Relaxed structures from a DFT study of interstitial Ni in GeTe (R3m)

They can include metastable forms and reference structures, such as a clean host or a free molecule. Learned potentials proposed many of the starting structures, and made any amorphous part.

A periodic cell (Ge25NiTe25, charge +2), relaxed in r2SCAN+rVV10:
51
Lattice="0 0 -10.8076 10.4285 6.0209 -3.6025 0 -12.0418 -3.6025" pbc="T T T"
Ge 10.38 -1.247 -14.481
Ge 8.314 -4.857 -14.427
Te 0.02 -9.633 -12.951
Te 2.13 -6.055 -12.944
Te 6.276 -6.024 -12.913
Te 4.19 -2.44 -12.913
Te 8.366 -2.403 -12.948
Te 6.288 1.19 -12.889
Te 8.381 4.818 -12.938
Ge 4.213 -7.167 -10.954
Ge 4.141 -0.109 -10.911
Ge 8.306 -0.015 -10.86
Ge 6.262 3.591 -10.856
Ge 10.398 -3.664 -10.835
Ge 2.054 -3.648 -10.84
Ge 6.217 -3.635 -10.838
Ge 10.4 3.574 -10.829
Te 4.155 2.377 -9.484
Te 2.115 -1.218 -9.351
Te 2.138 -8.465 -9.316
Te 0.038 -4.83 -9.32
Te 4.2 -4.773 -9.295
Te 8.373 -4.828 -9.341
Te 6.264 -1.178 -9.34
Te 8.37 2.397 -9.312
Ge 4.13 -2.468 -7.274
Ge 2.062 1.169 -7.253
Ge 6.338 1.162 -7.337
Ge 8.355 4.803 -7.293
Ge 2.042 -6.064 -7.2
Ge 6.203 -6.061 -7.212
Ge 8.318 -2.45 -7.238
Ge 10.412 1.148 -7.241
Ni 4.275 2.455 -6.974
Te 0.003 -7.225 -5.703
Te 4.192 -7.218 -5.684
Te 2.119 -3.629 -5.742
Te 6.281 -3.607 -5.72
Te 0.001 -0.019 -5.66
Te 4.194 0.027 -5.714
Te 8.419 -0.028 -5.693
Te 6.292 3.613 -5.683
Ge 1.997 -8.434 -3.703
Ge 4.157 -4.876 -3.658
Ge 4.151 2.379 -3.651
Ge 10.381 5.968 -3.679
Ge 6.216 -1.255 -3.596
Ge 2.041 -1.237 -3.624
Ge 8.304 2.345 -3.605
Te 0.019 -2.405 -2.132
Te 2.104 1.196 -2.145

A periodic cell (Ge25NiTe25, charge +2, atomic moments summing to 1.6 μB), relaxed in r2SCAN+rVV10:
51
Lattice="0 0 -10.8076 10.4285 6.0209 -3.6025 0 -12.0418 -3.6025" pbc="T T T"
Te 8.428 -7.161 -16.459
Ge 10.405 -1.218 -14.457
Ge 8.313 -4.784 -14.433
Te 2.094 -5.994 -12.972
Te 6.25 -5.993 -12.963
Te 4.22 -2.393 -12.968
Te 6.284 1.247 -12.958
Te 0.027 -9.579 -12.908
Te 8.383 -2.385 -12.931
Ge 4.072 -7.173 -10.938
Ge 6.202 -3.655 -10.922
Ge 8.315 -0.037 -10.868
Ge 6.191 3.57 -10.871
Ge 2.047 -3.611 -10.845
Ge 4.153 -0.036 -10.841
Te 6.187 -8.459 -9.473
Te 4.208 -4.8 -9.369
Te 8.375 -4.834 -9.363
Te 6.283 -1.219 -9.362
Te 4.186 2.414 -9.355
Te 8.362 2.385 -9.36
Te 2.098 -8.404 -9.34
Te 0.038 -4.772 -9.319
Te 2.145 -1.205 -9.309
Ge 8.283 4.775 -7.357
Ge 0.043 -9.675 -7.296
Ge 4.158 -9.637 -7.291
Ge 4.149 -2.422 -7.251
Ge 6.257 1.111 -7.331
Ge 10.366 1.175 -7.325
Ge 2.056 -6.035 -7.235
Ge 6.207 -6.032 -7.219
Ge 0.016 -2.446 -7.223
Ge 8.326 -2.447 -7.238
Ge 2.061 1.186 -7.232
Te 0.031 -7.209 -5.753
Te 8.379 0.039 -5.755
Te 4.208 -7.228 -5.738
Te 2.128 -3.596 -5.726
Te 6.312 -3.593 -5.708
Te 0.045 0.025 -5.705
Te 4.2 -0.001 -5.734
Ni 8.225 4.613 -4.678
Ge 4.14 -4.828 -3.669
Ge 2.102 -1.134 -3.722
Ge 0.019 -12.027 -3.62
Ge 2.053 -8.432 -3.648
Ge 6.248 -1.239 -3.646
Ge 8.327 2.325 -3.619
Te 0.033 -2.383 -2.186
Te 2.135 1.227 -2.164

A periodic cell (Ge25NiTe25, charge +4), relaxed in r2SCAN+rVV10:
51
Lattice="0 0 -10.8076 10.4285 6.0209 -3.6025 0 -12.0418 -3.6025" pbc="T T T"
Te 8.444 -7.146 -16.462
Ge 8.312 -4.778 -14.427
Ge 6.291 -1.218 -14.43
Ge 10.411 -1.204 -14.436
Ge 8.374 2.367 -14.368
Te 2.086 -5.997 -13.007
Te 6.244 -5.995 -12.981
Te 4.238 -2.384 -13.009
Te 6.307 1.282 -12.981
Te 0.029 -9.577 -12.908
Te 8.392 -2.385 -12.93
Ge 8.265 -7.255 -10.993
Ge 4.059 -7.162 -10.946
Ge 6.203 -3.674 -10.927
Ge 8.302 -0.043 -10.868
Ge 6.182 3.56 -10.868
Ge 2.021 -3.617 -10.822
Ge 4.139 -0.056 -10.828
Ge 0.042 0.017 -10.803
Te 6.178 -8.469 -9.521
Te 8.347 -4.88 -9.394
Te 4.195 -4.802 -9.386
Te 6.258 -1.243 -9.385
Te 4.179 2.395 -9.375
Te 8.351 2.367 -9.36
Te 2.085 -8.417 -9.325
Te 0.058 -4.78 -9.277
Te 2.151 -1.227 -9.297
Ge 6.284 1.118 -7.36
Ge 0.04 -9.659 -7.311
Ge 4.177 -9.614 -7.318
Ge 10.372 1.21 -7.334
Ge 6.224 -6.058 -7.198
Ge 2.071 -6.012 -7.195
Ge 8.326 -2.47 -7.218
Ge 0.016 -2.446 -7.189
Ge 4.152 -2.428 -7.201
Ge 2.057 1.179 -7.204
Te 2.131 -10.797 -5.819
Te 0.025 -7.197 -5.768
Te 8.391 0.039 -5.783
Te 10.4 3.67 -5.826
Te 4.213 -7.241 -5.728
Te 2.116 -3.597 -5.699
Te 6.324 -3.616 -5.686
Te 0.043 0.019 -5.682
Te 4.191 -0.008 -5.717
Ni 8.15 4.562 -4.643
Ge 2.151 -1.087 -3.754
Ge 2.057 -8.433 -3.652
Ge 4.152 -4.815 -3.684

A periodic cell (Ge25NiTe25), relaxed in r2SCAN+rVV10:
51
Lattice="0 0 -10.8076 10.4285 6.0209 -3.6025 0 -12.0418 -3.6025" pbc="T T T"
Te 10.421 -3.604 -16.539
Ge 8.335 -4.847 -14.463
Ge 10.388 -1.214 -14.484
Te 2.092 -6.027 -12.957
Te 6.272 -6.01 -12.939
Te 4.183 -2.416 -12.938
Te 8.367 -2.409 -12.946
Te 6.276 1.203 -12.915
Te 8.361 4.823 -12.913
Ge 2.083 -10.834 -10.856
Ge 4.193 -7.173 -10.947
Ge 4.128 -0.085 -10.879
Ge 8.313 -0.007 -10.868
Ge 6.273 3.617 -10.871
Ge 10.399 3.616 -10.861
Ge 2.072 -3.638 -10.838
Ge 6.24 -3.62 -10.847
Ge 10.415 -3.643 -10.839
Ni 4.327 -9.541 -10.483
Te 4.147 2.394 -9.451
Te 2.125 -8.422 -9.333
Te 0.019 -4.824 -9.33
Te 4.209 -4.777 -9.295
Te 8.367 -4.813 -9.341
Te 2.09 -1.22 -9.334
Te 6.26 -1.197 -9.349
Te 8.361 2.414 -9.334
Te 10.409 6.006 -9.296
Ge 4.144 -2.443 -7.28
Ge 6.316 1.191 -7.34
Ge 8.371 4.833 -7.302
Ge 2.062 -6.017 -7.223
Ge 6.218 -6.032 -7.213
Ge 8.316 -2.42 -7.235
Ge 10.415 1.192 -7.245
Te 0.002 -7.213 -5.726
Te 4.179 -7.211 -5.713
Te 2.099 -3.592 -5.743
Te 6.263 -3.595 -5.722
Te 4.2 0.029 -5.733
Te 8.403 0.006 -5.696
Te 6.323 3.65 -5.679
Ge 1.991 -8.431 -3.681
Ge 4.15 -4.846 -3.67
Ge 4.147 2.389 -3.68
Ge 10.408 6.005 -3.66
Ge 2.051 -1.201 -3.639
Ge 6.247 -1.23 -3.621
Ge 8.315 2.376 -3.617
Te 0.016 -2.386 -2.137
Te 2.087 1.203 -2.113

A periodic cell (Ge25NiTe25, charge -2), relaxed in r2SCAN+rVV10:
51
Lattice="0 0 -10.8076 10.4285 6.0209 -3.6025 0 -12.0418 -3.6025" pbc="T T T"
Ge 10.305 -1.189 -14.595
Ge 8.297 -4.873 -14.493
Te 2.082 -6.028 -12.957
Te 8.368 -2.411 -12.969
Te 0.026 -9.618 -12.944
Te 6.274 -6.056 -12.94
Te 4.18 -2.42 -12.931
Te 6.319 1.223 -12.927
Te 8.371 4.832 -12.92
Ge 6.343 3.656 -11.096
Ge 2.417 -10.644 -10.885
Ge 4.203 -7.59 -10.95
Ge 2.07 -3.588 -10.856
Ge 4.155 -0.073 -10.943
Ge 8.304 0.012 -10.893
Ge 10.361 3.603 -10.89
Ge 6.21 -3.655 -10.837
Ni 4.184 -9.625 -9.49
Te 4.28 2.468 -9.54
Te 6.25 -1.204 -9.354
Te 4.185 -4.859 -9.328
Te 0.027 -4.799 -9.308
Te 8.347 -4.827 -9.278
Te 2.116 -1.193 -9.342
Te 10.426 -1.188 -9.321
Te 8.323 2.438 -9.34
Te 1.93 -8.413 -9.159
Ge 4.123 -2.531 -7.397
Ge 8.55 4.933 -7.449
Ge 0.007 -9.633 -7.33
Ge 2.067 -6.046 -7.262
Ge 6.299 -5.998 -7.339
Ge 8.357 -2.437 -7.252
Ge 5.969 1.403 -7.342
Ge 10.371 1.18 -7.234
Te 2.098 -3.593 -5.763
Te 4.219 -7.185 -5.719
Te 6.283 -3.603 -5.705
Te 0.025 0.015 -5.672
Te 8.316 0.034 -5.722
Te 10.423 3.619 -5.679
Te 6.39 3.686 -5.669
Te 4.11 -0.143 -5.565
Ge 10.416 6.008 -3.794
Ge 2.015 -8.412 -3.735
Ge 4.163 -4.862 -3.687
Ge 2.088 -1.198 -3.732
Ge 6.224 -1.214 -3.661
Ge 8.391 2.431 -3.737
Ge 4.154 2.396 -3.525
Te 2.011 1.161 -2.057

A periodic cell (Ge25NiTe25, charge -2, atomic moments summing to 1 μB), relaxed in r2SCAN+rVV10:
51
Lattice="0 0 -10.8076 10.4285 6.0209 -3.6025 0 -12.0418 -3.6025" pbc="T T T"
Te 10.417 -3.61 -16.461
Ge 8.38 -4.757 -14.557
Te 2.071 -6.008 -12.914
Te 6.212 -6.023 -12.891
Te 4.179 -2.414 -12.888
Te 8.345 -2.413 -12.915
Te 6.222 1.193 -12.869
Te 8.356 4.823 -12.831
Ge 4.19 -7.13 -11.028
Ge 0.016 -7.251 -10.885
Ge 2.098 -3.609 -10.878
Ge 6.226 -3.643 -10.925
Ge 4.204 0.016 -10.923
Ge 8.344 0.007 -10.898
Ge 6.207 3.583 -10.917
Te 6.135 -8.497 -9.387
Te 2.071 -8.434 -9.266
Te 0.042 -4.817 -9.262
Te 4.181 -4.823 -9.307
Te 8.363 -4.809 -9.303
Te 2.085 -1.22 -9.257
Te 6.263 -1.225 -9.315
Te 10.426 -1.202 -9.306
Te 4.178 2.412 -9.328
Te 8.32 2.367 -9.29
Ge 0.117 -9.598 -7.394
Ge 0.078 -2.412 -7.354
Ge 6.345 1.176 -7.417
Ge 2.044 -6.022 -7.323
Ge 6.293 -6.037 -7.316
Ge 4.169 -2.386 -7.277
Ge 8.358 -2.407 -7.279
Ge 10.384 1.188 -7.324
Ge 8.33 4.793 -7.283
Ge 2.062 1.189 -7.248
Te 4.148 -7.253 -5.664
Te 2.086 -3.611 -5.71
Te 6.285 -3.574 -5.661
Te 0.024 0.012 -5.707
Te 4.16 -0.013 -5.663
Te 8.335 0.005 -5.702
Ni 8.164 4.648 -4.781
Ge 2.185 -1.13 -3.789
Ge 2.118 -8.408 -3.721
Ge 4.178 -4.821 -3.682
Ge 6.236 -1.249 -3.721
Ge 8.344 2.408 -3.71
Ge 10.397 5.998 -3.711
Ge 4.143 2.388 -3.631
Te 0.045 -2.411 -2.102
Te 2.078 1.194 -2.084

A periodic cell (Ge25NiTe25, charge -1, atomic moments summing to 0.5 μB), relaxed in r2SCAN+rVV10:
51
Lattice="0 0 -10.8076 10.4285 6.0209 -3.6025 0 -12.0418 -3.6025" pbc="T T T"
Ge 10.315 -1.178 -14.587
Ge 8.316 -4.862 -14.478
Te 0.019 -9.62 -12.967
Te 2.087 -6.014 -12.971
Te 6.275 -6.035 -12.958
Te 4.183 -2.406 -12.952
Te 8.37 -2.404 -12.977
Te 6.311 1.212 -12.924
Te 8.356 4.822 -12.926
Ge 6.301 3.635 -10.988
Ge 4.164 -7.428 -10.865
Ge 2.073 -3.607 -10.868
Ge 4.159 -0.05 -10.918
Ge 8.32 -0.006 -10.889
Ge 10.381 3.613 -10.876
Ge 6.231 -3.65 -10.849
Ni 4.162 -9.637 -9.464
Te 2.113 -1.198 -9.366
Te 6.263 -1.208 -9.372
Te 4.197 2.419 -9.404
Te 8.34 2.431 -9.357
Te 0.014 -12.032 -9.299
Te 1.964 -8.382 -9.257
Te 0.023 -4.801 -9.347
Te 4.191 -4.844 -9.337
Te 8.354 -4.817 -9.313
Ge 4.138 -2.525 -7.38
Ge 8.513 4.914 -7.435
Ge 0.001 -9.642 -7.307
Ge 2.072 -6.043 -7.26
Ge 6.279 -6.011 -7.314
Ge 8.342 -2.429 -7.263
Ge 2.282 1.316 -7.298
Ge 6.082 1.293 -7.262
Ge 10.385 1.195 -7.248
Te 2.104 -3.595 -5.771
Te 0.012 -7.221 -5.742
Te 4.209 -7.186 -5.718
Te 6.281 -3.604 -5.74
Te 4.155 -0.129 -5.657
Te 8.331 0.031 -5.735
Te 6.367 3.673 -5.719
Ge 2.041 -8.419 -3.708
Ge 4.156 -4.84 -3.684
Ge 2.077 -1.199 -3.705
Ge 6.233 -1.212 -3.658
Ge 8.364 2.417 -3.711
Ge 10.406 6.003 -3.728
Ge 4.187 2.416 -3.519
Te 0.006 -2.402 -2.112
Te 2.063 1.192 -2.119

A periodic cell (Ge25NiTe25, charge +1, atomic moments summing to 0.7 μB), relaxed in r2SCAN+rVV10:
51
Lattice="0 0 -10.8076 10.4285 6.0209 -3.6025 0 -12.0418 -3.6025" pbc="T T T"
Ge 10.392 -1.244 -14.479
Ge 8.326 -4.851 -14.449
Te 0.012 -9.636 -12.936
Te 2.112 -6.051 -12.949
Te 6.28 -6.024 -12.922
Te 4.191 -2.442 -12.925
Te 8.37 -2.412 -12.945
Te 6.285 1.189 -12.895
Te 8.374 4.813 -12.921
Ge 4.204 -7.176 -10.951
Ge 4.136 -0.116 -10.901
Ge 8.305 -0.016 -10.866
Ge 6.271 3.595 -10.868
Ge 10.407 -3.665 -10.836
Ge 2.06 -3.65 -10.838
Ge 6.229 -3.638 -10.84
Ge 10.402 3.578 -10.846
Te 4.152 2.378 -9.486
Te 2.138 -8.457 -9.31
Te 0.027 -4.832 -9.32
Te 4.206 -4.785 -9.291
Te 8.372 -4.833 -9.331
Te 2.105 -1.227 -9.335
Te 6.265 -1.195 -9.34
Te 10.427 -1.2 -9.316
Te 8.368 2.398 -9.314
Te 10.422 5.996 -9.27
Ge 4.138 -2.461 -7.276
Ge 2.065 1.173 -7.257
Ge 6.329 1.166 -7.336
Ge 8.363 4.81 -7.297
Ge 2.055 -6.051 -7.208
Ge 6.212 -6.055 -7.211
Ge 8.317 -2.452 -7.235
Ge 10.412 1.162 -7.242
Ni 4.273 2.454 -6.945
Te 4.188 -7.225 -5.694
Te 2.112 -3.617 -5.74
Te 6.276 -3.614 -5.714
Te 4.195 0.023 -5.714
Te 8.414 -0.021 -5.691
Te 6.293 3.614 -5.686
Ge 1.985 -8.437 -3.699
Ge 4.154 -4.877 -3.669
Ge 4.144 2.369 -3.655
Ge 10.389 5.974 -3.662
Ge 2.044 -1.226 -3.631
Ge 6.231 -1.249 -3.607
Ge 8.312 2.353 -3.61
Te 0.015 -2.401 -2.127
Te 2.098 1.19 -2.123

A periodic cell (Ge25NiTe25, charge +3, atomic moments summing to 0.9 μB), relaxed in r2SCAN+rVV10:
51
Lattice="0 0 -10.8076 10.4285 6.0209 -3.6025 0 -12.0418 -3.6025" pbc="T T T"
Te 8.449 -7.154 -16.472
Ge 8.31 -4.784 -14.422
Ge 10.395 -1.219 -14.444
Te 2.1 -5.984 -12.98
Te 6.253 -5.991 -12.97
Te 4.222 -2.399 -12.965
Te 6.279 1.24 -12.956
Te 0.042 -9.57 -12.918
Te 8.382 -2.389 -12.924
Ge 4.06 -7.166 -10.943
Ge 6.216 -3.665 -10.925
Ge 4.159 -0.038 -10.855
Ge 8.316 -0.037 -10.87
Ge 6.188 3.568 -10.868
Ge 2.042 -3.602 -10.846
Te 6.183 -8.466 -9.512
Te 4.214 -4.797 -9.382
Te 8.388 -4.848 -9.37
Te 6.287 -1.224 -9.381
Te 4.186 2.41 -9.374
Te 8.365 2.383 -9.361
Te 2.099 -8.396 -9.335
Te 0.029 -4.759 -9.327
Te 2.159 -1.201 -9.316
Ge 8.292 4.785 -7.362
Ge 0.044 -9.662 -7.293
Ge 4.159 -9.636 -7.296
Ge 6.263 1.1 -7.346
Ge 10.372 1.206 -7.314
Ge 6.196 -6.051 -7.216
Ge 2.049 -6.036 -7.227
Ge 8.332 -2.453 -7.229
Ge 0.019 -2.446 -7.207
Ge 4.143 -2.427 -7.235
Ge 2.061 1.184 -7.207
Te 0.032 -7.202 -5.753
Te 8.384 0.045 -5.765
Te 4.21 -7.232 -5.741
Te 2.127 -3.597 -5.715
Te 6.323 -3.616 -5.713
Te 0.05 0.025 -5.688
Te 4.203 -0.006 -5.725
Ni 8.147 4.569 -4.633
Ge 2.057 -8.42 -3.658
Ge 4.142 -4.824 -3.671
Ge 2.117 -1.124 -3.723
Ge 0.031 -12.018 -3.621
Ge 6.241 -1.246 -3.634
Ge 8.303 2.314 -3.612
Te 0.015 -2.359 -2.18
Te 2.141 1.237 -2.173

A periodic cell (Ge25NiTe25, charge +3, atomic moments summing to 2.2 μB), relaxed in r2SCAN+rVV10:
51
Lattice="0 0 -10.8076 10.4285 6.0209 -3.6025 0 -12.0418 -3.6025" pbc="T T T"
Te 10.381 -3.657 -16.527
Ge 8.334 -4.822 -14.446
Ge 8.322 2.355 -14.39
Te 8.355 -2.417 -12.951
Te 2.1 -6.07 -12.923
Te 6.231 -6.054 -12.902
Te 4.166 -2.46 -12.938
Te 6.258 1.177 -12.878
Te 8.34 4.793 -12.895
Ge 4.247 -7.063 -10.97
Ge 0.014 -7.257 -10.865
Ge 4.131 -0.153 -10.89
Ge 8.295 -0.033 -10.855
Ge 6.264 3.595 -10.857
Ge 2.06 -3.661 -10.829
Ge 6.253 -3.638 -10.833
Ge 10.415 -3.645 -10.824
Te 4.119 2.354 -9.522
Te 2.165 -8.487 -9.359
Te 8.362 -4.836 -9.355
Te 0.015 -4.872 -9.298
Te 4.196 -4.795 -9.31
Te 2.048 -1.261 -9.327
Te 6.238 -1.204 -9.314
Te 10.403 -1.215 -9.334
Te 8.32 2.371 -9.302
Te 10.42 5.996 -9.32
Ge 6.444 1.164 -7.353
Ge 4.165 -2.412 -7.264
Ge 2.064 1.171 -7.27
Ge 8.425 4.844 -7.345
Ge 2.054 -6.057 -7.207
Ge 6.221 -6.048 -7.188
Ge 0.006 -2.446 -7.236
Ge 8.311 -2.44 -7.225
Ge 10.417 1.18 -7.233
Ni 4.418 2.549 -7.035
Te 4.184 0.065 -5.761
Te 4.168 -7.243 -5.675
Te 2.105 -3.634 -5.747
Te 6.237 -3.607 -5.699
Te 8.393 -0.023 -5.706
Te 6.363 3.651 -5.727
Ge 1.954 -8.425 -3.684
Ge 4.143 -4.874 -3.657
Ge 2.067 -1.232 -3.624
Ge 6.229 -1.247 -3.603
Ge 4.135 2.365 -3.562
Ge 10.38 5.97 -3.641
Te 0.01 -2.415 -2.154
Te 2.076 1.174 -2.102

A periodic cell (Ge25NiTe25, charge +2, atomic moments summing to 1.5 μB), relaxed in r2SCAN+rVV10:
51
Lattice="0 0 -10.8076 10.4285 6.0209 -3.6025 0 -12.0418 -3.6025" pbc="T T T"
Te 10.422 -3.676 -16.565
Ge 8.295 -4.865 -14.439
Te 2.037 -6.098 -13.119
Te 6.276 1.183 -12.991
Te 6.245 -6.08 -12.933
Te 4.155 -2.466 -12.941
Te 8.323 -2.459 -12.919
Te 8.345 4.775 -12.947
Ge 2.108 -3.285 -11.182
Ge 2.044 -10.853 -10.851
Ge 4.191 -7.232 -10.867
Ge 8.247 -7.234 -10.897
Ge 10.383 -3.653 -10.871
Ge 6.246 -3.62 -10.924
Ge 4.163 -0.001 -10.866
Ge 6.205 3.575 -10.884
Ge 0.002 -7.241 -10.849
Ge 8.304 -0.076 -10.847
Ge 10.37 3.562 -10.843
Ni 2.136 -5.553 -10.664
Te 8.336 -4.847 -9.384
Te 2.106 -1.194 -9.374
Te 4.162 2.377 -9.36
Te 8.31 2.359 -9.365
Te 2.102 -8.44 -9.336
Te 0.013 -4.895 -9.302
Te 4.21 -4.834 -9.307
Te 10.415 -1.262 -9.349
Te 6.266 -1.25 -9.347
Ge 10.36 -6.051 -7.265
Ge 8.284 -2.466 -7.263
Ge 10.362 1.2 -7.342
Ge 2.032 -6.065 -7.236
Ge 6.203 -6.097 -7.229
Ge 4.123 -2.461 -7.229
Ge 6.226 1.17 -7.244
Te 4.163 -7.279 -5.728
Te 6.251 -3.658 -5.726
Te 2.066 -3.648 -5.712
Te 8.319 -0.056 -5.742
Te 0.008 -0.043 -5.745
Te 4.17 -0.042 -5.725
Te 6.298 3.569 -5.717
Ge 2.042 -8.589 -3.718
Ge 4.159 -4.845 -3.694
Ge 2.057 -1.225 -3.711
Ge 6.34 -1.168 -3.748
Ge 8.331 2.394 -3.689
Ge 4.125 2.356 -3.644
Te 0.004 -2.454 -2.182
Te 2.09 1.156 -2.145

A periodic cell (Ge25NiTe25, charge +2, atomic moments summing to 1.5 μB), relaxed in r2SCAN+rVV10:
51
Lattice="0 0 -10.8076 10.4285 6.0209 -3.6025 0 -12.0418 -3.6025" pbc="T T T"
Te 10.394 -3.649 -16.548
Ge 8.348 -4.82 -14.442
Ge 8.31 2.349 -14.394
Te 8.353 -2.409 -12.954
Te 2.112 -6.075 -12.929
Te 6.233 -6.056 -12.9
Te 4.162 -2.445 -12.941
Te 6.266 1.173 -12.892
Te 8.339 4.794 -12.905
Ge 4.266 -7.079 -10.951
Ge 0.021 -7.254 -10.869
Ge 4.135 -0.133 -10.899
Ge 8.319 -0.025 -10.857
Ge 6.252 3.588 -10.869
Ge 2.054 -3.661 -10.831
Ge 10.409 -3.658 -10.831
Ge 6.249 -3.628 -10.835
Te 4.112 2.347 -9.512
Te 8.358 -4.828 -9.351
Te 2.161 -8.492 -9.34
Te 0.014 -4.865 -9.31
Te 4.196 -4.791 -9.305
Te 2.061 -1.255 -9.345
Te 6.241 -1.189 -9.323
Te 10.412 -1.226 -9.334
Te 8.316 2.375 -9.298
Te 10.406 5.988 -9.304
Ge 4.176 -2.408 -7.265
Ge 2.059 1.167 -7.255
Ge 6.438 1.184 -7.336
Ge 8.38 4.816 -7.305
Ge 2.052 -6.062 -7.213
Ge 6.211 -6.053 -7.187
Ge 0.012 -2.434 -7.231
Ge 8.308 -2.447 -7.228
Ge 10.425 1.172 -7.235
Ni 4.399 2.538 -7.015
Te 2.109 -3.637 -5.752
Te 4.167 -7.234 -5.686
Te 6.244 -3.61 -5.706
Te 8.395 -0.025 -5.703
Te 4.177 0.066 -5.739
Te 6.343 3.641 -5.67
Ge 1.977 -8.432 -3.692
Ge 4.159 -4.858 -3.66
Ge 2.053 -1.228 -3.632
Ge 6.226 -1.246 -3.608
Ge 4.152 2.375 -3.598
Ge 10.362 5.958 -3.643
Te 0.018 -2.426 -2.15
Te 2.079 1.179 -2.131

A periodic cell (Ge25NiTe25, charge +1, atomic moments summing to 0.8 μB), relaxed in r2SCAN+rVV10:
51
Lattice="0 0 -10.8076 10.4285 6.0209 -3.6025 0 -12.0418 -3.6025" pbc="T T T"
Ge 6.196 -8.429 -14.454
Ge 8.323 -4.819 -14.451
Ge 4.204 -4.847 -14.434
Te 10.364 1.164 -13.075
Te 2.127 -6.006 -12.956
Te 0.055 -9.639 -12.943
Te 4.209 -9.603 -12.924
Te 6.317 -5.999 -12.914
Te 4.232 -2.37 -12.901
Te 8.399 -2.403 -12.924
Te 6.285 1.244 -12.929
Te 8.4 4.837 -12.938
Ge 0.008 -7.335 -10.921
Ge 4.13 -7.217 -10.897
Ge 8.315 -7.218 -10.854
Ge 2.061 -3.615 -10.879
Ge 6.251 -3.574 -10.877
Ge 4.207 -0.021 -10.878
Ge 8.322 -0.008 -10.855
Ge 10.298 3.637 -10.854
Ge 10.401 -3.624 -10.842
Te 2.136 -8.398 -9.348
Te 6.278 -8.383 -9.35
Te 4.215 -4.768 -9.339
Te 8.394 -4.79 -9.326
Te 2.153 -1.182 -9.333
Te 6.311 -1.176 -9.319
Te 8.369 2.424 -9.331
Ni 1.702 -3.713 -8.101
Ge 2.097 1.19 -7.253
Ge 10.373 1.192 -7.271
Ge 4.152 -9.638 -7.242
Ge 2.025 -6.043 -7.245
Ge 6.229 -6 -7.241
Ge 4.16 -2.409 -7.234
Ge 8.334 -2.422 -7.246
Ge 6.231 1.206 -7.247
Te 2.134 -10.794 -5.704
Te 0.025 -7.191 -5.725
Te 4.221 -7.167 -5.715
Te 6.33 -3.595 -5.708
Te 0.077 0.012 -5.728
Te 4.227 0.047 -5.706
Te 8.367 0.022 -5.736
Te 2.195 -3.56 -5.605
Ge 8.251 2.462 -3.711
Ge 10.422 5.987 -3.682
Ge 2.074 -8.441 -3.645
Ge 2.07 -1.159 -3.624
Ge 6.247 -1.204 -3.631
Te 0.021 -2.368 -2.143

A periodic cell (Ge25NiTe25, charge +1, atomic moments summing to 0.8 μB), relaxed in r2SCAN+rVV10:
51
Lattice="0 0 -10.8076 10.4285 6.0209 -3.6025 0 -12.0418 -3.6025" pbc="T T T"
Ge 6.224 -8.446 -14.457
Ge 8.282 -4.865 -14.548
Ge 10.391 -1.171 -14.534
Te 0.014 -9.629 -12.968
Te 2.105 -6.014 -12.958
Te 6.291 -6.01 -12.978
Te 4.162 -2.428 -12.979
Te 8.38 -2.404 -12.989
Te 6.271 1.313 -13.017
Te 8.36 4.814 -12.962
Ni 6.23 -1.091 -12.033
Ge 4.11 -7.266 -10.891
Ge 2.066 -3.63 -10.872
Ge 6.205 -3.637 -10.853
Ge 10.377 -3.636 -10.853
Ge 4.125 -0.026 -10.875
Ge 8.328 -0.014 -10.893
Ge 10.403 3.605 -10.902
Te 2.084 -8.417 -9.379
Te 0.016 -4.811 -9.369
Te 4.165 -4.827 -9.328
Te 8.371 -4.816 -9.325
Te 2.091 -1.22 -9.329
Te 6.302 -1.198 -9.332
Te 4.204 2.417 -9.34
Te 8.359 2.436 -9.339
Ge 4.08 -9.666 -7.363
Ge 2.065 -6.049 -7.298
Ge 6.21 -6.043 -7.276
Ge 4.095 -2.47 -7.311
Ge 8.338 -2.476 -7.277
Ge 2.037 1.168 -7.285
Ge 6.208 1.225 -7.275
Ge 10.386 1.182 -7.27
Ge 8.303 4.775 -7.287
Te 4.176 -7.224 -5.755
Te 2.104 -3.609 -5.78
Te 6.276 -3.645 -5.767
Te 0.01 -0.005 -5.76
Te 4.151 0.02 -5.772
Te 8.371 0.012 -5.75
Te 6.272 3.618 -5.761
Te 0.042 -7.245 -5.733
Ge 8.371 2.375 -3.753
Ge 2.032 -8.449 -3.687
Ge 4.157 -4.9 -3.728
Ge 2.025 -1.19 -3.716
Ge 6.212 -1.195 -3.724
Ge 10.365 5.985 -3.668
Te 0.023 -2.404 -2.153
Te 2.118 1.217 -2.173

A periodic cell (Ge25NiTe25), relaxed in r2SCAN+rVV10:
51
Lattice="0 0 -10.8076 10.4285 6.0209 -3.6025 0 -12.0418 -3.6025" pbc="T T T"
Ge 8.311 -4.842 -14.435
Te 2.1 -6.037 -12.956
Te 0.031 -9.65 -12.93
Te 6.277 -6.03 -12.929
Te 4.191 -2.421 -12.934
Te 8.36 -2.414 -12.871
Te 6.286 1.183 -12.94
Te 10.315 1.288 -12.857
Te 8.366 4.82 -12.92
Ge 6.351 -3.583 -10.929
Ge 0.069 -7.202 -10.76
Ge 4.05 -7.22 -10.813
Ge 2.048 -3.764 -10.804
Ge 10.425 -3.62 -10.832
Ge 4.15 -0.051 -10.822
Ge 8.353 -0.032 -10.83
Ge 6.245 3.571 -10.842
Ge 10.426 3.589 -10.813
Ni 1.971 -6.089 -9.38
Te 2.12 -8.585 -9.266
Te 4.238 -4.804 -9.312
Te 8.361 -4.825 -9.304
Te 2.105 -1.237 -9.305
Te 6.271 -1.219 -9.305
Te 4.19 2.375 -9.338
Te 8.365 2.397 -9.309
Ge 2.057 1.067 -7.328
Ge 10.383 1.205 -7.252
Ge 6.282 -6.052 -7.244
Ge 4.18 -2.413 -7.25
Ge 8.336 -2.437 -7.235
Ge 6.259 1.17 -7.232
Ge 8.31 4.792 -7.217
Ge 2.121 -6.024 -7.069
Te 0.014 -7.239 -5.701
Te 4.231 -7.242 -5.684
Te 2.121 -3.587 -5.689
Te 6.293 -3.614 -5.731
Te 0.016 0.007 -5.728
Te 4.202 -0.013 -5.721
Te 8.361 0.007 -5.725
Te 6.26 3.611 -5.705
Ge 2.082 -8.503 -3.653
Ge 8.227 2.418 -3.731
Ge 4.176 -4.841 -3.619
Ge 6.235 -1.257 -3.633
Ge 2.065 -1.231 -3.636
Ge 4.163 2.379 -3.61
Ge 10.421 6.003 -3.62
Te 0.002 -2.409 -2.128
Te 2.099 1.194 -2.109
